Tetragonal Zr5CrSb2 from first principles

The starting structure is Materials Project mp-1207417.

Method
VASP relaxed the atoms and the lattice in PBE, with PBE PAW potentials (Cr_pv, Zr_sv, Sb), a 520 eV cutoff, Gaussian smearing of 0.1 eV and 5×5×5 k-points along the computed cell's own vectors. The spins are collinear and spin–orbit coupling is left out, so no moment has an orbital part. An atom's moment is the part within a sphere round it, so the atoms' moments needn't add up to the cell's.

Computing times, on virtual CPUs of a shared Intel Xeon server
Method | k-points | Work | Runs | Total CPU time
PBE (VASP) | 5×5×5 | 1 cell of 16 atoms, relaxed | 4 | 2.6 h
A total includes any relaxation, mostly from another method's geometry, and further runs for band edges, spin states, other properties or references, whose cells and meshes can differ.

The PBE formation energy is against the pure elements, each relaxed by the same method, and has no fitted corrections. In a test on known compounds, such values lay typically 0.05 eV per atom from measured enthalpies, and over 0.18 in one case of ten. It doesn't show whether the crystal is stable against other compounds.

Structure
The crystal is tetragonal (I4/mcm). Its 16-atom cell in fractional coordinates:
a, b, c = 8.348, 8.348, 8.348 Å; α, β, γ = 96.35°, 96.35°, 141.16°
Cr 0.25 0.25 0
Cr 0.75 0.75 0
Zr 0.2034 0.0727 0.2761
Zr 0.7966 0.9273 0.7239
Zr 0.0727 0.7966 0.8693
Zr 0.7034 0.4273 0.1307
Zr 0.9273 0.2034 0.1307
Zr 0.2966 0.5727 0.8693
Zr 0.5727 0.7034 0.2761
Zr 0.4273 0.2966 0.7239
Zr 0.75 0.25 0.5
Zr 0.25 0.75 0.5
Sb 0.6631 0.1631 0.8262
Sb 0.3369 0.8369 0.1738
Sb 0.1631 0.3369 0.5
Sb 0.8369 0.6631 0.5

Spin moments in μB, in the same order of atoms:
PBE: 0.00 0.00 0.00 0.00 0.00 0.00 0.00 0.00 0.00 0.00 0.00 0.00 0.00 0.00 0.00 0.00

Results
Net spin moment of the 16-atom cell: PBE gives 0.00 μB
Formation energy: PBE gives −0.473 eV/atom
Volume: PBE gives 21.51 Å³ per atom

In PBE the state given has no atom with a moment of 0.1 μB or more, and no gap or one of under 0.1 eV. Its spins started with sizes of 3 μB on Cr. The crystal was first relaxed from a start with parallel spins, and one other pattern of signs was then tried at that geometry. That ended with much the same moments as the first. An order that wasn't tried may lie lower. The relaxation kept the symmetry of the atoms and their starting spins. Any distortions of under 0.02 Å were then averaged out.